RbK3SeSO6 (P3m1)

RbK3SeSO6 was built from K2SO3 (P-3m1) by replacing 50% of the S by Se in an ordered pattern, then replacing 25% of the K by Rb in an ordered pattern.

We optimised the atoms and lattice with plane-wave r2SCAN in our DFT code, keeping the symmetry. We then ran the hybrid HSE06 (our DFT code) on the result. For comparison we relaxed it with PBEsol (our DFT code).

Computing times, on virtual CPUs of a shared AMD EPYC server
Method | k-points | One run
r2SCAN (our DFT code) | 5×5×3 | 42 s on 1 CPU
PBEsol (our DFT code) | 5×5×3 | 22 s on 1 CPU
r2SCAN+D3(BJ) (our DFT code) | 5×5×3 | 28 s on 1 CPU
PBE0-1/3 (our DFT code) | 3×3×2 | 59 s on 1 CPU
HSE06 (our DFT code) | 3×3×2 | 43 s on 1 CPU
HSE06+BSE (VASP) | 5×5×4 | not given
One run is the wall time to compute the 12-atom cell from scratch, at fixed geometry with those k-points, plus any analysis of its bands, orbitals and charges, which differs between methods. The time of a method with +BSE in its name includes its semilocal bands and screening, but not the run whose gap it borrows.

A machine-learned potential finds that this structure, once disturbed, distorts and gains at least 7 meV per atom. The formation energy's elemental references include the S8 molecule.

data_RbK3SeSO6
_symmetry_space_group_name_H-M 'P3m1'
_symmetry_Int_Tables_number 156
_cell_length_a 6.161
_cell_length_b 6.161
_cell_length_c 7.041
_cell_angle_alpha 90
_cell_angle_beta 90
_cell_angle_gamma 120
loop_
_atom_site_label
_atom_site_fract_x
_atom_site_fract_y
_atom_site_fract_z
O1 0.1909 0.3817 0.7631
O2 0.4037 0.2019 0.2453
Se1 0.3333 0.6667 0.6578
S1 0.6667 0.3333 0.3323
Rb1 0 0 0.0102
K1 0 0 0.502
K2 0.3333 0.6667 0.1457
K3 0.6667 0.3333 0.8266

Band gap (eV): r2SCAN gives 4.77, HSE06 gives 5.75, PBEsol gives 4.29
Formation energy (eV/atom): r2SCAN gives −1.704, PBEsol gives −1.628
Volume per atom (Å³): r2SCAN gives 19.29, PBEsol gives 19.21
Harmonic-mean electron mass (m_e): r2SCAN gives 1.861, PBEsol gives 1.953

In r2SCAN the gap is indirect; the valence edge is mainly O p and S p. PBE0-1/3 typically makes a semiconductor's gap 1.1 eV too wide. The hybrid PBE0-1/3 in our DFT code disagrees on the band gap, giving 7.23 eV. TASK in the program GPAW has no result, as it didn't converge within the allowed steps. Excitons were added by the Bethe-Salpeter equation (HSE06+BSE, in VASP), on PBEsol bands moved rigidly to the gap of HSE06. In tests, such excitons' binding energies lay up to 35% above those of published calculations. The ions are held still. In a polar crystal their screening weakens the real binding, at times severalfold if it is well under 1 eV. The equation's k-mesh and limited bands can put its refractive index 5% off, or 10% near the absorption edge. HSE06's gap is often 1 to 3 eV too narrow in a wide-gap crystal, and about 1 eV in a thin film, which puts the excitons too low by as much, and an index up to 15% too high. In HSE06+BSE, the lowest direct exciton's binding energy is 1.97 eV, the lowest bright exciton's energy is 4.19 eV and the mean refractive index at 589 nm is 1.73. The binding energy counts from the smallest direct gap, and that exciton is dark or weak.

At 0 K, r2SCAN finds it unstable, with imaginary vibration at the zone centre (down to 83i cm⁻¹).